Relaxed structures: Pd8CuAuIn6

A uniaxial stress strained Pd8CuAuIn6 along [100]. Positive strain is tensile. Indices refer to the conventional cell of the ordered crystal (I4/mmm). On the tetragonal axes of the simpler crystal in which Au and Cu aren't told apart, [100] is of the type <110>. The atoms and the rest of the lattice relaxed, so that the only stress is the imposed one.

Pd8CuAuIn6 (I4/mmm), -0.5% uniaxial strain along [100], relaxed in r2SCAN (VASP):
{"group": "Immm", "cell": {"a": 4.608, "b": 4.622, "c": 25.276}, "sites": [["Au", "2d", 0, 0.5, 0], ["Cu", "2b", 0, 0.5, 0.5], ["In", "4j", 0, 0.5, 0.1198], ["In", "4j", 0, 0.5, 0.2501], ["In", "4j", 0, 0.5, 0.3814], ["Pd", "4i", 0, 0, 0.0594], ["Pd", "4i", 0, 0, 0.1846], ["Pd", "4i", 0, 0, 0.3154], ["Pd", "4i", 0, 0, 0.4405]]}

Pd8CuAuIn6 (I4/mmm), -0.5% uniaxial strain along [100], relaxed in PBEsol (VASP):
{"group": "Immm", "cell": {"a": 4.577, "b": 4.591, "c": 25.027}, "sites": [["Au", "2d", 0, 0.5, 0], ["Cu", "2b", 0, 0.5, 0.5], ["In", "4j", 0, 0.5, 0.1197], ["In", "4j", 0, 0.5, 0.2501], ["In", "4j", 0, 0.5, 0.3815], ["Pd", "4i", 0, 0, 0.059], ["Pd", "4i", 0, 0, 0.1844], ["Pd", "4i", 0, 0, 0.3155], ["Pd", "4i", 0, 0, 0.4409]]}

Pd8CuAuIn6 (I4/mmm), -1% uniaxial strain along [100], relaxed in r2SCAN (VASP):
{"group": "Immm", "cell": {"a": 4.585, "b": 4.612, "c": 25.44}, "sites": [["Au", "2d", 0, 0.5, 0], ["Cu", "2b", 0, 0.5, 0.5], ["In", "4j", 0, 0.5, 0.1198], ["In", "4j", 0, 0.5, 0.2501], ["In", "4j", 0, 0.5, 0.3813], ["Pd", "4i", 0, 0, 0.0593], ["Pd", "4i", 0, 0, 0.1845], ["Pd", "4i", 0, 0, 0.3154], ["Pd", "4i", 0, 0, 0.4405]]}

Pd8CuAuIn6 (I4/mmm), -1% uniaxial strain along [100], relaxed in PBEsol (VASP):
{"group": "Immm", "cell": {"a": 4.554, "b": 4.579, "c": 25.196}, "sites": [["Au", "2d", 0, 0.5, 0], ["Cu", "2b", 0, 0.5, 0.5], ["In", "4j", 0, 0.5, 0.1197], ["In", "4j", 0, 0.5, 0.2501], ["In", "4j", 0, 0.5, 0.3814], ["Pd", "4i", 0, 0, 0.0589], ["Pd", "4i", 0, 0, 0.1844], ["Pd", "4i", 0, 0, 0.3156], ["Pd", "4i", 0, 0, 0.4409]]}

Pd8CuAuIn6 (I4/mmm), -1.5% uniaxial strain along [100], relaxed in r2SCAN (VASP):
{"group": "Immm", "cell": {"a": 4.561, "b": 4.601, "c": 25.602}, "sites": [["Au", "2d", 0, 0.5, 0], ["Cu", "2b", 0, 0.5, 0.5], ["In", "4j", 0, 0.5, 0.1198], ["In", "4j", 0, 0.5, 0.2501], ["In", "4j", 0, 0.5, 0.3812], ["Pd", "4i", 0, 0, 0.0592], ["Pd", "4i", 0, 0, 0.1845], ["Pd", "4i", 0, 0, 0.3155], ["Pd", "4i", 0, 0, 0.4405]]}

Pd8CuAuIn6 (I4/mmm), -1.5% uniaxial strain along [100], relaxed in PBEsol (VASP):
{"group": "Immm", "cell": {"a": 4.531, "b": 4.566, "c": 25.38}, "sites": [["Au", "2d", 0, 0.5, 0], ["Cu", "2b", 0, 0.5, 0.5], ["In", "4j", 0, 0.5, 0.1197], ["In", "4j", 0, 0.5, 0.2501], ["In", "4j", 0, 0.5, 0.3813], ["Pd", "4i", 0, 0, 0.0588], ["Pd", "4i", 0, 0, 0.1843], ["Pd", "4i", 0, 0, 0.3156], ["Pd", "4i", 0, 0, 0.4409]]}

Pd8CuAuIn6 (I4/mmm), -1.5% uniaxial strain along [100], other dimensions held, relaxed in r2SCAN (VASP):
{"group": "Immm", "cell": {"a": 4.561, "b": 4.631, "c": 25.132}, "sites": [["Au", "2d", 0, 0.5, 0], ["Cu", "2b", 0, 0.5, 0.5], ["In", "4j", 0, 0.5, 0.12], ["In", "4j", 0, 0.5, 0.2501], ["In", "4j", 0, 0.5, 0.3813], ["Pd", "4i", 0, 0, 0.0592], ["Pd", "4i", 0, 0, 0.1846], ["Pd", "4i", 0, 0, 0.3152], ["Pd", "4i", 0, 0, 0.4404]]}

Pd8CuAuIn6 (I4/mmm), -1.5% uniaxial strain along [100], other dimensions held, relaxed in PBEsol (VASP):
{"group": "Immm", "cell": {"a": 4.531, "b": 4.6, "c": 24.882}, "sites": [["Au", "2d", 0, 0.5, 0], ["Cu", "2b", 0, 0.5, 0.5], ["In", "4j", 0, 0.5, 0.1199], ["In", "4j", 0, 0.5, 0.2501], ["In", "4j", 0, 0.5, 0.3813], ["Pd", "4i", 0, 0, 0.0588], ["Pd", "4i", 0, 0, 0.1845], ["Pd", "4i", 0, 0, 0.3154], ["Pd", "4i", 0, 0, 0.4407]]}
